Crystal record: Ba3Sn8Bi (P3m1)

The starting structure is a calculated one from the Alexandria database (agm003587797).

How was it computed?
We optimised the atoms and lattice with plane-wave r2SCAN in our DFT code, keeping the symmetry. For comparison we relaxed it with PBEsol (our DFT code), the machine-learned potential MACE-MPA-0 and the hybrid HISS (our DFT code).

Computing times, on virtual CPUs of a shared AMD EPYC server
Method | k-points | One run
r2SCAN (our DFT code) | 5×5×3 | 79 s on 1 CPU
r2SCAN (VASP) | 5×5×3 | not given
PBEsol (our DFT code) | 5×5×3 | 50 s on 1 CPU
TM (VASP) | 5×5×3 | not given
r2SCAN+SOC (our DFT code) | 5×5×3 | 72 s on 4 CPUs
HISS (our DFT code) | 5×5×3 | 83 s on 6 CPUs
HSE06 (our DFT code) | 5×5×3 | 2 min on 6 CPUs
MACE-MPA-0 | n/a | under 1 s on 1 CPU
One run is the wall time to compute the 12-atom cell from scratch, at fixed geometry with those k-points, plus any analysis of its bands, orbitals and charges, which differs between methods.

HISS tends to make a metal's bands too wide and its moments too large, so a GGA is often nearer to measurement. HISS is a doubly range-separated hybrid on PBE, with exact exchange only at middle range. The density of states is a broadened average over interpolated bands, and can be 20% or more from the value at the Fermi level itself.

Where are the atoms?
The crystal is trigonal (P3m1). Its primitive cell in extended XYZ format, in Å:
12
Lattice="6.4751 0 0 -3.2376 -5.6076 0 0 0 -10.8722" pbc="T T T"
Sn 0 -3.738 -5.847
Sn 0 -3.738 -1.161
Sn 4.821 -2.783 -8.6
Sn 3.238 -0.041 -8.6
Sn 1.654 -2.783 -8.6
Sn 1.729 -4.737 -3.41
Sn 0 -1.742 -3.41
Sn -1.729 -4.737 -3.41
Ba 0 0 -10.87
Ba 0 0 -6.77
Ba 3.238 -1.869 -5.163
Bi 3.238 -1.869 -0.317

What does the calculation predict?
Property | Method and value
Formation energy (eV/atom) | r2SCAN gives −0.407, PBEsol gives −0.468, MACE-MPA-0 gives −0.406
Bulk modulus (GPa) | MACE-MPA-0 gives 35
Density of states within 0.4 eV of E_F (states/eV per atom) | r2SCAN gives 0.44, PBEsol gives 0.50, HISS gives 0.39

What is known of its stability?
At 0 K, the hybrid HSE06 in our DFT code finds a vibration that is very soft or unstable.